Relaxed structures: Cu4NF

In Cu4NF, every F atom was replaced by H, Cl or Br. Each began in the structure of Cu4NF, and the atoms and the lattice relaxed within its symmetry.

Cu4NH (P-43m), held on the lattice of Cu4NF, relaxed in PBEsol (VASP):
{"group": "P-43m", "cell": {"a": 4.321}, "sites": [["Cu", "4e", 0.2558, 0.2558, 0.7442], ["H", "1b", 0.5, 0.5, 0.5], ["N", "1a", 0, 0, 0]]}
